Relaxed structures: SnZnO2

In SnZnO2 at 1.5 GPa, every Zn atom was replaced by Mg, Cu or Cd. Each began in the structure of SnZnO2, and the atoms and the lattice relaxed at 1.5 GPa within its symmetry.

SnMgO2 (Pm), at 1.5 GPa, relaxed in rev-vdW-DF2 (VASP):
{"group": "Pm", "cell": {"a": 4.087, "b": 3.427, "c": 4.925, "beta": 114.49}, "sites": [["Mg", "1b", 0.7893, 0.5, 0.8284], ["O", "1a", 0.8993, 0, 0.0485], ["O", "1b", 0.3307, 0.5, 0.9113], ["Sn", "1a", 0.4808, 0, 0.2119]]}

SnCuO2 (Pm), at 1.5 GPa, relaxed in rev-vdW-DF2 (VASP):
{"group": "Pm", "cell": {"a": 3.689, "b": 3.435, "c": 4.34, "beta": 98.01}, "sites": [["Cu", "1b", 0.0926, 0.5, 0.9686], ["O", "1a", 0.1719, 0, 0.244], ["O", "1b", 0.5482, 0.5, 0.775], ["Sn", "1a", 0.6874, 0, 0.5124]]}

SnCdO2 (Pm), at 1.5 GPa, relaxed in rev-vdW-DF2 (VASP):
{"group": "Pm", "cell": {"a": 3.41, "b": 3.254, "c": 5.507, "beta": 105.95}, "sites": [["Cd", "1b", 0.6376, 0.5, 0.1154], ["O", "1a", 0.1874, 0, 0.2187], ["O", "1b", 0.8635, 0.5, 0.5527], ["Sn", "1a", 0.3115, 0, 0.6131]]}
